Trigonal Zr2VMo2N5 from first principles

Zr2VMo2N5 was derived from Ti2VMo2N5 (R3m; itself made from TiN by substitution) by replacing Ti by Zr.

How was it computed?
PBEsol: plane-wave DFT, gave the structure
SevenNet-l3i5: machine-learned potential, relaxed for itself

Computing times, on virtual CPUs of a shared Intel Xeon (Granite Rapids) server
Method | k-points | One run
PBEsol | 12×12×12 | 84 s on 12 CPUs
r2SCAN | 12×12×12 | 2.6 min on 6 CPUs
SevenNet-l3i5 | n/a | 1.2 s on 1 CPU
One run is the wall time to compute the 10-atom cell from scratch, at fixed geometry with those k-points, plus any analysis of its bands, orbitals and charges, which differs between methods.

A machine-learned potential finds that this structure, once disturbed, distorts and gains at least 17 meV per atom. The density of states is a broadened average over interpolated bands, and can be 20% or more from the value at the Fermi level itself. Bulk Zr2VMo2N5 was computed with parallel spins. At its relaxed geometry under PBEsol, the lower of two antiparallel starts ends within 15 meV per magnetic atom, so the true order is left open.

What does the calculation predict?
Property | Method and value
Formation energy (eV/atom) | PBEsol gives −1.073, SevenNet-l3i5 gives −0.968
Spin moment per atom (μB) | PBEsol gives 0.06
Volume per atom (Å³) | PBEsol gives 10.40, SevenNet-l3i5 gives 10.87
Bulk modulus (GPa) | SevenNet-l3i5 gives 317
Density of states at E_F (states/eV per atom) | PBEsol gives 0.54

It has no band gap in PBEsol, and the states at the Fermi level are mainly Mo d and V d. The hybrid HSEsol in a DFT program has no result, as its electronic state failed the program's own checks.

What is known of its stability?
At 0 K, SevenNet-l3i5 finds it unstable, with imaginary vibration in a supercell of 40 atoms (down to 49i cm⁻¹).

Where are the atoms?
Trigonal, R3m (No. 160, hexagonal axes), with a = 3.154 Å, c = 36.228 Å
N 3a (0, 0, 0.2996), 3a (0, 0, 0.8964), 3a (0, 0, 0.5054), 3a (0, 0, 0.1048), 3a (0, 0, 0.7003)
Zr 3a (0, 0, 0.5977), 3a (0, 0, 0.4005)
V 3a (0, 0, 0.1921)
Mo 3a (0, 0, 0.9989), 3a (0, 0, 0.8043)